Relaxed structures from a DFT study of F on O's site in HfZrO4 (Cmmm)

They can include metastable forms and reference structures, such as a clean host or a free molecule. Learned potentials proposed many of the starting structures, and made any amorphous part.

A periodic cell (FHf12O47Zr12, charge +1), relaxed in DD-RSH-CAM:
72
Lattice="6.855 -6.8707 0 -6.855 -6.8707 0 0 0 -9.7154" pbc="T T T"
O 0.01 -12.423 -8.119
Zr -0.001 -10.302 -8.099
O -3.435 -8.956 -8.11
O 3.421 -8.979 -8.097
O -0.015 -8.19 -8.095
Zr 3.39 -6.872 -8.083
O -0.015 -5.551 -8.094
O -3.435 -4.785 -8.11
O 3.422 -4.763 -8.097
Zr -0.001 -3.435 -8.099
O 0.011 -1.319 -8.119
Zr -3.3 -6.872 -8.015
O -1.334 -10.308 -6.481
O 1.327 -10.308 -6.482
Hf 3.422 -10.305 -6.476
Hf -6.848 -6.87 -6.488
O -4.736 -6.87 -6.505
O -2.087 -6.871 -6.455
Hf 0.039 -6.869 -6.464
O 2.109 -6.871 -6.467
O 4.766 -6.871 -6.492
O -1.333 -3.433 -6.482
O 1.326 -3.433 -6.482
Hf 3.422 -3.439 -6.476
O 0.021 -12.423 -4.86
Zr -0.003 -10.306 -4.86
O -3.438 -8.971 -4.86
O 3.434 -8.98 -4.86
O 0.01 -8.199 -4.86
Zr -3.49 -6.871 -4.859
Zr 3.474 -6.873 -4.86
O 0.009 -5.541 -4.86
O -3.438 -4.771 -4.86
O 3.434 -4.762 -4.86
Zr -0.003 -3.434 -4.859
O 0.021 -1.318 -4.86
O -2.086 -6.871 -3.264
Hf 0.04 -6.871 -3.256
O 2.109 -6.871 -3.253
O -1.333 -10.308 -3.238
O 1.327 -10.308 -3.238
Hf 3.422 -10.305 -3.242
Hf -6.848 -6.871 -3.231
O -4.737 -6.871 -3.215
O 4.766 -6.871 -3.227
O -1.334 -3.433 -3.238
O 1.326 -3.433 -3.238
Hf 3.422 -3.438 -3.243
Zr -3.299 -6.872 -1.706
O 0.01 -12.423 -1.601
Zr 0 -10.302 -1.622
O -3.435 -8.957 -1.61
O 3.421 -8.979 -1.623
O -0.015 -8.19 -1.625
Zr 3.39 -6.872 -1.637
O -0.015 -5.55 -1.626
O -3.436 -4.785 -1.611
O 3.421 -4.763 -1.623
Zr 0 -3.436 -1.621
O 0.01 -1.318 -1.601
O -1.332 -10.311 -0.002
O 1.328 -10.295 -0.002
Hf 3.425 -10.302 -0.002
F -4.781 -6.871 -0.002
O -2.119 -6.87 -0.003
Hf 0.007 -6.868 -0.002
O 2.086 -6.871 -0.002
O 4.721 -6.87 -0.002
Hf 6.7 -6.869 -0.002
O -1.333 -3.43 -0.002
O 1.328 -3.446 -0.002
Hf 3.425 -3.442 -0.001

A periodic cell (FHf12O47Zr12, net moment 1 μB), relaxed in DD-RSH-CAM:
72
Lattice="6.855 -6.8707 0 -6.855 -6.8707 0 0 0 -9.7154" pbc="T T T"
O -0.024 -12.415 -8.123
Zr 0.002 -10.306 -8.1
O -3.429 -8.972 -8.103
O 3.421 -8.977 -8.101
O 0.02 -8.199 -8.099
Zr 3.38 -6.871 -8.083
O 0.02 -5.543 -8.1
O -3.429 -4.77 -8.103
O 3.421 -4.764 -8.101
Zr 0.001 -3.436 -8.099
O -0.024 -1.326 -8.123
Zr -3.313 -6.871 -7.981
O -4.81 -6.871 -6.601
O -1.331 -10.302 -6.481
O 1.327 -10.313 -6.481
Hf 3.424 -10.305 -6.477
Hf -6.838 -6.871 -6.479
O -2.015 -6.871 -6.505
Hf 0.038 -6.87 -6.47
O 2.121 -6.871 -6.461
O 4.752 -6.871 -6.502
O -1.332 -3.439 -6.481
O 1.327 -3.428 -6.481
Hf 3.424 -3.437 -6.477
O -0.013 -12.413 -4.859
Zr -0.005 -10.308 -4.859
O -3.439 -8.99 -4.862
O 3.435 -8.977 -4.859
O 0.032 -8.204 -4.859
Zr -3.474 -6.871 -4.872
Zr 3.493 -6.871 -4.857
O 0.032 -5.537 -4.859
O -3.439 -4.752 -4.863
O 3.435 -4.764 -4.858
Zr -0.005 -3.434 -4.86
O -0.013 -1.328 -4.859
Hf 0.035 -6.871 -3.251
O 2.118 -6.871 -3.257
O -1.332 -10.299 -3.238
O 1.327 -10.316 -3.238
Hf -6.829 -6.87 -3.236
O -2.024 -6.871 -3.21
O 4.756 -6.871 -3.218
Hf -3.43 -3.439 -3.243
O -1.331 -3.443 -3.238
O 1.327 -3.425 -3.238
Hf 3.424 -3.432 -3.242
O -4.799 -6.871 -3.125
Zr -3.311 -6.871 -1.733
O -0.021 -12.415 -1.596
Zr 0.001 -10.305 -1.62
O -3.431 -8.972 -1.614
O 3.421 -8.98 -1.62
O 0.017 -8.199 -1.621
Zr 3.38 -6.871 -1.639
O 0.017 -5.543 -1.621
O -3.431 -4.769 -1.614
O 3.42 -4.762 -1.62
Zr 0.002 -3.437 -1.62
O -0.021 -1.326 -1.596
Hf -3.427 -10.303 -0.003
O -1.331 -10.299 -0.002
O 1.331 -10.316 -0.002
F -4.798 -6.871 -0.006
O -2.117 -6.871 -0.006
Hf -0.022 -6.871 -0.002
O 2.082 -6.871 -0.004
O 4.716 -6.871 -0.003
Hf 6.701 -6.87 -0.001
Hf -3.426 -3.438 -0.002
O -1.331 -3.442 -0.002
O 1.331 -3.426 -0.001

A periodic cell (FHf12O47Zr12, charge -1), relaxed in DD-RSH-CAM:
72
Lattice="6.855 -6.8707 0 -6.855 -6.8707 0 0 0 -9.7154" pbc="T T T"
O 1.314 -10.295 -9.714
Hf -3.438 -10 -9.714
O -2.007 -6.621 -9.714
O 1.344 -3.347 -9.714
Zr -3.39 -6.972 -8.168
O -0.064 -12.39 -8.101
Zr -0.012 -10.275 -8.096
O 3.42 -8.976 -8.089
O -0.019 -8.172 -8.099
Zr 3.362 -6.828 -8.073
O 0.07 -5.511 -8.078
O -3.437 -4.761 -8.108
O 3.408 -4.757 -8.124
Zr 0.016 -3.417 -8.095
O 0.057 -1.286 -8.134
O -3.338 -8.996 -7.885
O -1.307 -10.345 -6.457
O 1.331 -10.301 -6.489
O -4.762 -6.878 -6.484
O -2.079 -6.895 -6.479
Hf -0.024 -6.853 -6.471
O 2.094 -6.884 -6.455
O 4.762 -6.884 -6.495
Hf -6.824 -6.848 -6.481
Hf -3.429 -3.488 -6.5
Hf 3.435 -3.544 -6.466
O -1.32 -3.417 -6.494
O 1.324 -3.435 -6.463
O 0.025 -12.411 -4.857
Zr 0.013 -10.293 -4.858
O -3.428 -9.029 -4.857
O 3.438 -9.017 -4.857
O 0.012 -8.191 -4.857
Zr 3.469 -6.956 -4.857
Zr -3.432 -6.941 -4.858
O -0.023 -5.526 -4.857
O 3.45 -4.85 -4.857
O -3.417 -4.792 -4.857
Zr -0.005 -3.415 -4.857
O -0.019 -1.311 -4.857
O -1.307 -10.343 -3.256
O 2.094 -6.882 -3.26
O 1.324 -3.437 -3.252
O 1.331 -10.302 -3.226
O -4.763 -6.878 -3.23
O -2.079 -6.895 -3.234
Hf -0.024 -6.853 -3.243
O 4.762 -6.886 -3.219
Hf -6.823 -6.847 -3.235
Hf -3.428 -3.488 -3.215
Hf 3.437 -3.544 -3.249
O -1.32 -3.416 -3.22
O -3.347 -8.996 -1.828
O -0.064 -12.39 -1.613
Zr -0.009 -10.275 -1.618
O 3.419 -8.976 -1.625
O -0.018 -8.171 -1.615
Zr 3.363 -6.828 -1.641
O 0.07 -5.51 -1.636
O -3.437 -4.761 -1.606
O 3.409 -4.758 -1.591
Zr 0.018 -3.416 -1.62
O 0.057 -1.287 -1.58
Zr -3.39 -6.972 -1.548
Hf 3.427 -10.304 0.001
O -1.338 -10.215 0
O 2.088 -6.881 0.001
O 4.701 -6.887 0.001
Hf 0.004 -6.821 0.001
Hf 6.659 -6.825 0
F -4.917 -6.44 -0.001
O -1.309 -3.413 0

A periodic cell (FHf12O47Zr12, net moment 1 μB), relaxed in DD-RSH-CAM:
72
Lattice="6.855 -6.8707 0 -6.855 -6.8707 0 0 0 -9.7154" pbc="T T T"
Hf -3.426 -3.438 -9.712
O -0.011 -12.418 -8.124
Zr 0.007 -10.303 -8.102
O -3.439 -8.978 -8.101
O 3.418 -8.973 -8.103
O 0.026 -8.199 -8.1
Zr 3.365 -6.87 -8.085
O 0.026 -5.541 -8.101
O -3.439 -4.764 -8.101
O 3.418 -4.767 -8.104
Zr 0.006 -3.437 -8.101
O -0.01 -1.322 -8.123
Zr -3.338 -6.871 -7.971
O -1.329 -10.306 -6.486
O 1.324 -10.311 -6.477
Hf 3.423 -10.301 -6.484
O -4.844 -6.868 -6.471
Hf 0.036 -6.87 -6.472
O 2.12 -6.869 -6.458
O 4.747 -6.87 -6.502
Hf 6.844 -6.87 -6.48
O -1.329 -3.434 -6.485
O 1.325 -3.429 -6.477
Hf 3.424 -3.441 -6.483
O -1.987 -6.868 -6.407
O -0.032 -12.412 -4.852
Zr -0.008 -10.305 -4.857
O -3.431 -8.989 -4.869
O 3.439 -8.978 -4.858
O 0.038 -8.204 -4.852
Zr -3.459 -6.871 -4.943
Zr 3.488 -6.871 -4.859
O 0.039 -5.536 -4.852
O -3.43 -4.752 -4.869
O 3.439 -4.762 -4.858
Zr -0.009 -3.435 -4.858
O -0.03 -1.328 -4.852
Hf 0.034 -6.87 -3.251
O 2.116 -6.87 -3.257
O -1.334 -10.295 -3.234
O 1.328 -10.32 -3.241
Hf -6.819 -6.87 -3.234
O -4.759 -6.87 -3.21
O -2.055 -6.87 -3.249
O 4.762 -6.871 -3.219
Hf -3.432 -3.44 -3.246
O -1.334 -3.445 -3.234
O 1.328 -3.42 -3.242
Hf 3.423 -3.43 -3.245
Zr -3.306 -6.87 -1.732
O -0.003 -12.417 -1.6
Zr 0.005 -10.3 -1.623
O -3.44 -8.967 -1.615
O 3.421 -8.983 -1.622
O 0.015 -8.2 -1.626
Zr 3.383 -6.871 -1.637
O 0.015 -5.541 -1.626
O -3.44 -4.773 -1.615
O 3.421 -4.759 -1.623
Zr 0.005 -3.44 -1.622
O -0.003 -1.323 -1.6
O -2.102 -6.871 -0.06
Hf -3.426 -10.303 0.001
O -1.329 -10.3 -0.004
O 1.331 -10.31 -0.005
F -4.8 -6.87 -0.044
Hf -0.037 -6.87 -0.002
O 2.084 -6.87 -0.008
O 4.717 -6.871 -0.002
Hf 6.7 -6.869 -0.004
O -1.329 -3.44 -0.004
O 1.331 -3.43 -0.005
